Relaxed structures: Hf3Ti2O10

In Hf3Ti2O10, every Ti atom was replaced by V, Zr or Sn. Each began in the structure of Hf3Ti2O10, and the atoms and the lattice relaxed within its symmetry.

Hf3Ti2O10 (R-3m), unstable to distortion according to a learned potential, relaxed in PBEsol (Quantum ESPRESSO):
{"group": "R-3m", "cell": {"a": 3.504, "c": 42.167}, "sites": [["Hf", "3a", 0, 0, 0], ["Hf", "6c", 0, 0, 0.2019], ["O", "6c", 0, 0, 0.0512], ["O", "6c", 0, 0, 0.1491], ["O", "6c", 0, 0, 0.2527], ["O", "6c", 0, 0, 0.3509], ["O", "6c", 0, 0, 0.4472], ["Ti", "6c", 0, 0, 0.3992]]}

Hf3V2O10 (R-3m), spin-polarized, unstable to distortion according to a learned potential, relaxed in PBEsol (Quantum ESPRESSO):
{"group": "R-3m", "cell": {"a": 3.48, "c": 41.957}, "sites": [["Hf", "3a", 0, 0, 0], ["Hf", "6c", 0, 0, 0.2024], ["O", "6c", 0, 0, 0.052], ["O", "6c", 0, 0, 0.1491], ["O", "6c", 0, 0, 0.254], ["O", "6c", 0, 0, 0.3511], ["O", "6c", 0, 0, 0.4466], ["V", "6c", 0, 0, 0.399]]}

Hf3Sn2O10 (R-3m), unstable to distortion according to a learned potential, relaxed in PBEsol (Quantum ESPRESSO):
{"group": "R-3m", "cell": {"a": 3.525, "c": 44.923}, "sites": [["Hf", "3a", 0, 0, 0], ["Hf", "6c", 0, 0, 0.1992], ["O", "6c", 0, 0, 0.0497], ["O", "6c", 0, 0, 0.1507], ["O", "6c", 0, 0, 0.249], ["O", "6c", 0, 0, 0.35], ["O", "6c", 0, 0, 0.4509], ["Sn", "6c", 0, 0, 0.4004]]}

Hf3Sn2O10 (R-3m), held on the lattice of Hf3Ti2O10, relaxed in r2SCAN (VASP):
{"group": "R-3m", "cell": {"a": 3.515, "c": 42.421}, "sites": [["Hf", "3a", 0, 0, 0], ["Hf", "6c", 0, 0, 0.1997], ["O", "6c", 0, 0, 0.0503], ["O", "6c", 0, 0, 0.1499], ["O", "6c", 0, 0, 0.25], ["O", "6c", 0, 0, 0.3499], ["O", "6c", 0, 0, 0.4504], ["Sn", "6c", 0, 0, 0.4002]]}

Hf3Sn2O10 (R-3m), held on the lattice of Hf3Ti2O10, relaxed in PBEsol (Quantum ESPRESSO):
{"group": "R-3m", "cell": {"a": 3.504, "c": 42.167}, "sites": [["Hf", "3a", 0, 0, 0], ["Hf", "6c", 0, 0, 0.1996], ["O", "6c", 0, 0, 0.0503], ["O", "6c", 0, 0, 0.1498], ["O", "6c", 0, 0, 0.2499], ["O", "6c", 0, 0, 0.3498], ["O", "6c", 0, 0, 0.4507], ["Sn", "6c", 0, 0, 0.4003]]}
